Trigonal AuAlCl4 from first principles

AuAlCl4 was derived from AuAlI4 (R-3m; itself made from PbI2 by substitution) by replacing I by Cl.

PBE+D3(BJ): plane-wave DFT (our DFT code), gave the structure
r2SCAN+D3(BJ)-ATM+SOC: meta-GGA DFT (our DFT code), at the PBE+D3(BJ) geometry

Computing times, on virtual CPUs of a shared Intel Xeon (Granite Rapids) server
Method | k-points | One run
PBE+D3(BJ) (our DFT code) | 13×13×13 | 3.1 min on 1 CPU
r2SCAN+D3(BJ)-ATM+SOC (our DFT code) | 13×13×13 | 5.4 min on 4 CPUs
One run is the wall time to compute the 6-atom cell from scratch, at fixed geometry with those k-points, plus any analysis of its bands, orbitals and charges, which differs between methods.

A machine-learned potential finds that this structure, once disturbed, distorts and gains at least 383 meV per atom. The density of states is a broadened average over interpolated bands, and can be 20% or more from the value at the Fermi level itself.

The crystal is trigonal, R-3m (No. 166, hexagonal axes), with a = 3.711 Å, c = 32.066 Å. Its sites are Al 3b (0, 0, 1/2); Cl 6c (0, 0, 0.1267), 6c (0, 0, 0.2844); Au 3a (0, 0, 0).

Method | Formation energy (eV/atom) | Volume per atom (Å³) | Density of states at E_F (states/eV per atom)
PBE+D3(BJ) | −0.559 | 21.25 | 1.03
r2SCAN+D3(BJ)-ATM+SOC | n/a | n/a | 0.93

It has no band gap in PBE+D3(BJ), and the states at the Fermi level are mainly Cl p and Au d. Local-orbital LDA in the program SIESTA disagrees on the formation energy, giving −0.797 eV/atom.